Orthorhombic Ca5Cr2Sb6 from first principles

The starting structure is that of Ca5Ga2Sb6 (Pbam), with Ga replaced by Cr.

Method
VASP relaxed the atoms and the lattice in PBE, with PBE PAW potentials (Ca_pv, Cr_pv, Sb), a 520 eV cutoff, Gaussian smearing of 0.1 eV and 2×2×6 k-points along the computed cell's own vectors. The spins are collinear and spin–orbit coupling is left out, so no moment has an orbital part. An atom's moment is the part within a sphere round it, so the atoms' moments needn't add up to the cell's. In a test, such moments on V to Ni lay typically 0.2 to 0.4 μB from measured ordered moments. In a test, a search of spin orders like the one below ended with antiparallel spins for three in four known antiferromagnets, and with parallel ones for seven in eight ferromagnets.

Computing times, on virtual CPUs of a shared Intel Xeon server
Method | k-points | Work | Runs | Total CPU time
PBE (VASP) | 2×2×6 | 1 cell of 26 atoms, relaxed | 8 | 12 h
A total includes any relaxation, mostly from another method's geometry, and further runs for band edges, spin states, other properties or references, whose cells and meshes can differ.

The PBE formation energy is against the pure elements, each relaxed by the same method, and has no fitted corrections. In a test on known compounds, such values lay typically 0.05 eV per atom from measured enthalpies, and over 0.18 in one case of ten. It doesn't show whether the crystal is stable against other compounds.

Structure
The crystal is orthorhombic (Pbam). Its 26-atom cell in POSCAR format:
Ca5Cr2Sb6
1.0
12.002 0 0
0 13.9605 0
0 0 4.5513
Ca Cr Sb
10 4 12
Direct
0.671 0.4765 0.5
0.329 0.5235 0.5
0.829 0.9765 0.5
0.171 0.0235 0.5
0 0.5 0.5
0.5 0 0.5
0.9098 0.2504 0.5
0.0902 0.7496 0.5
0.4098 0.2496 0.5
0.5902 0.7504 0.5
0.3342 0.7145 0
0.6658 0.2855 0
0.8342 0.7855 0
0.1658 0.2145 0
0.9802 0.1029 0
0.0198 0.8971 0
0.4802 0.3971 0
0.5198 0.6029 0
0.1631 0.3167 0.5
0.8369 0.6833 0.5
0.6631 0.1833 0.5
0.3369 0.8167 0.5
0.3426 0.098 0
0.6574 0.902 0
0.8426 0.402 0
0.1574 0.598 0

Spin moments in μB, in the same order of atoms:
PBE: −0.01 0.01 0.01 −0.01 0.00 0.00 −0.02 0.02 −0.02 0.02 3.16 −3.16 3.16 −3.16 0.08 −0.08 0.08 −0.08 0.14 −0.14 0.14 −0.14 0.07 −0.07 0.07 −0.07

Results
Property | Method and value
Net spin moment of the 26-atom cell | PBE gives 0.00 μB
Formation energy | PBE gives −0.569 eV/atom
Volume | PBE gives 29.33 Å³ per atom

In PBE the state given has antiparallel spins that cancel, and no gap or one of under 0.1 eV. Its spins started with sizes of 3 μB on Cr. The crystal was first relaxed from a start with parallel spins, and two other patterns of signs were then tried at that geometry. The lower lay 9 meV per atom of Cr below the first state, so it was relaxed in its turn and is the one given. The first had parallel spins, with a net moment of 12.00 μB for this cell. So small a difference leaves the true order open. The relaxation kept the symmetry of the atoms and their starting spins. Any distortions of under 0.02 Å were then averaged out.